Relaxed structures: TaNbV2O10

In TaNbV2O10, every V atom was replaced by P, As, Sb or Bi. Each began in the structure of TaNbV2O10, and the atoms and the lattice relaxed within its symmetry.

TaNbP2O10 (Pm), unstable to distortion according to a learned potential, relaxed in r2SCAN:
{"group": "Pm", "cell": {"a": 4.281, "b": 3.66, "c": 11.011, "beta": 90.08}, "sites": [["Nb", "1b", 0.1018, 0.5, 0.65], ["O", "1a", 0.0011, 0, 0.9784], ["O", "1a", 0.003, 0, 0.7103], ["O", "1a", 0.0562, 0, 0.3268], ["O", "1a", 0.4958, 0, 0.1381], ["O", "1a", 0.502, 0, 0.846], ["O", "1b", 0.4972, 0.5, 0.347], ["O", "1b", 0.5034, 0.5, 0.6378], ["O", "1b", 0.9422, 0.5, 0.8271], ["O", "1b", 0.9964, 0.5, 0.2089], ["O", "1b", 0.9981, 0.5, 0.4786], ["P", "1a", 0.8413, 0, 0.8506], ["P", "1b", 0.1581, 0.5, 0.351], ["Ta", "1a", 0.9037, 0, 0.1494]]}

TaNbP2O10 (Pm), unstable to distortion according to a learned potential, relaxed in PBEsol:
{"group": "Pm", "cell": {"a": 4.207, "b": 3.636, "c": 11.154, "beta": 90.05}, "sites": [["Nb", "1b", 0.0964, 0.5, 0.649], ["O", "1a", 0.0001, 0, 0.9793], ["O", "1a", 0.0014, 0, 0.7097], ["O", "1a", 0.0511, 0, 0.3264], ["O", "1a", 0.4904, 0, 0.1382], ["O", "1a", 0.4957, 0, 0.8462], ["O", "1b", 0.5035, 0.5, 0.3473], ["O", "1b", 0.5081, 0.5, 0.638], ["O", "1b", 0.9473, 0.5, 0.8264], ["O", "1b", 0.998, 0.5, 0.2085], ["O", "1b", 0.9992, 0.5, 0.4798], ["P", "1a", 0.843, 0, 0.851], ["P", "1b", 0.1564, 0.5, 0.3517], ["Ta", "1a", 0.9093, 0, 0.1485]]}

TaNbAs2O10 (Pm), unstable to distortion according to a learned potential, relaxed in r2SCAN:
{"group": "Pm", "cell": {"a": 3.816, "b": 3.691, "c": 12.384, "beta": 90.05}, "sites": [["As", "1a", 0.9188, 0, 0.8532], ["As", "1b", 0.0765, 0.5, 0.3535], ["Nb", "1b", 0.046, 0.5, 0.6442], ["O", "1a", 0.0052, 0, 0.3196], ["O", "1a", 0.4801, 0, 0.8499], ["O", "1a", 0.4874, 0, 0.1427], ["O", "1a", 0.9937, 0, 0.9913], ["O", "1a", 0.9946, 0, 0.6984], ["O", "1b", 0.0018, 0.5, 0.1977], ["O", "1b", 0.0021, 0.5, 0.4918], ["O", "1b", 0.514, 0.5, 0.6427], ["O", "1b", 0.5158, 0.5, 0.3511], ["O", "1b", 0.992, 0.5, 0.82], ["Ta", "1a", 0.972, 0, 0.1438]]}

TaNbAs2O10 (Pm), unstable to distortion according to a learned potential, relaxed in PBEsol:
{"group": "Pm", "cell": {"a": 3.786, "b": 3.707, "c": 12.468, "beta": 90.06}, "sites": [["As", "1a", 0.9352, 0, 0.8519], ["As", "1b", 0.0583, 0.5, 0.3523], ["Nb", "1b", 0.0315, 0.5, 0.6427], ["O", "1a", 0.002, 0, 0.3174], ["O", "1a", 0.4825, 0, 0.8547], ["O", "1a", 0.493, 0, 0.1439], ["O", "1a", 0.994, 0, 0.6965], ["O", "1a", 0.9953, 0, 0.9913], ["O", "1b", 0.0012, 0.5, 0.4921], ["O", "1b", 0.0025, 0.5, 0.1958], ["O", "1b", 0.5097, 0.5, 0.6446], ["O", "1b", 0.5128, 0.5, 0.3567], ["O", "1b", 0.9953, 0.5, 0.8178], ["Ta", "1a", 0.9868, 0, 0.1423]]}

TaNbSb2O10 (Pm), relaxed in r2SCAN:
{"group": "Pm", "cell": {"a": 3.833, "b": 3.85, "c": 12.998, "beta": 90.13}, "sites": [["Nb", "1b", 0.0333, 0.5, 0.6424], ["O", "1a", 0.4939, 0, 0.8534], ["O", "1a", 0.4965, 0, 0.1508], ["O", "1a", 0.9953, 0, 0.9999], ["O", "1a", 0.9976, 0, 0.3139], ["O", "1a", 0.9993, 0, 0.689], ["O", "1b", 0.4979, 0.5, 0.3541], ["O", "1b", 0.5054, 0.5, 0.6508], ["O", "1b", 0.9967, 0.5, 0.1885], ["O", "1b", 0.9974, 0.5, 0.8144], ["O", "1b", 0.9992, 0.5, 0.5], ["Sb", "1a", 0.9929, 0, 0.8503], ["Sb", "1b", 0.9978, 0.5, 0.3502], ["Ta", "1a", 0.9966, 0, 0.1425]]}

TaNbBi2O10 (Pm), relaxed in PBEsol:
{"group": "Pm", "cell": {"a": 3.933, "b": 3.958, "c": 13.534, "beta": 90.1}, "sites": [["Bi", "1a", 0.9881, 0, 0.8467], ["Bi", "1b", 0.0064, 0.5, 0.3469], ["Nb", "1b", 0.0506, 0.5, 0.6384], ["O", "1a", 0.001, 0, 0.2999], ["O", "1a", 0.0074, 0, 0.679], ["O", "1a", 0.4894, 0, 0.884], ["O", "1a", 0.4903, 0, 0.1487], ["O", "1a", 0.9915, 0, 0.0031], ["O", "1b", 0.0057, 0.5, 0.5037], ["O", "1b", 0.506, 0.5, 0.3844], ["O", "1b", 0.5092, 0.5, 0.6485], ["O", "1b", 0.9923, 0.5, 0.1781], ["O", "1b", 0.9951, 0.5, 0.8], ["Ta", "1a", 0.967, 0, 0.1386]]}

TaNbBi2O10 (Pm), held on the lattice of TaNbV2O10, relaxed in r2SCAN:
{"group": "Pm", "cell": {"a": 3.975, "b": 3.713, "c": 12.347, "beta": 90.02}, "sites": [["Bi", "1a", 0.8568, 0, 0.8378], ["Bi", "1b", 0.1466, 0.5, 0.3378], ["Nb", "1b", 0.1579, 0.5, 0.6405], ["O", "1a", 0.0595, 0, 0.6734], ["O", "1a", 0.3862, 0, 0.8778], ["O", "1a", 0.3951, 0, 0.1583], ["O", "1a", 0.9148, 0, 0.9986], ["O", "1a", 0.9682, 0, 0.3128], ["O", "1b", 0.0295, 0.5, 0.8125], ["O", "1b", 0.0834, 0.5, 0.4986], ["O", "1b", 0.603, 0.5, 0.6572], ["O", "1b", 0.6158, 0.5, 0.3796], ["O", "1b", 0.9354, 0.5, 0.1739], ["Ta", "1a", 0.8478, 0, 0.1412]]}

TaNbBi2O10 (Pm), held on the lattice of TaNbV2O10, relaxed in PBEsol:
{"group": "Pm", "cell": {"a": 3.946, "b": 3.711, "c": 12.348, "beta": 90.02}, "sites": [["Bi", "1a", 0.8359, 0, 0.8337], ["Bi", "1b", 0.1668, 0.5, 0.334], ["Nb", "1b", 0.1571, 0.5, 0.6395], ["O", "1a", 0.065, 0, 0.6709], ["O", "1a", 0.3668, 0, 0.8836], ["O", "1a", 0.3896, 0, 0.1603], ["O", "1a", 0.9015, 0, 0.9968], ["O", "1a", 0.9633, 0, 0.3139], ["O", "1b", 0.035, 0.5, 0.8134], ["O", "1b", 0.0967, 0.5, 0.4972], ["O", "1b", 0.6086, 0.5, 0.6596], ["O", "1b", 0.6348, 0.5, 0.3854], ["O", "1b", 0.93, 0.5, 0.1717], ["Ta", "1a", 0.8488, 0, 0.14]]}
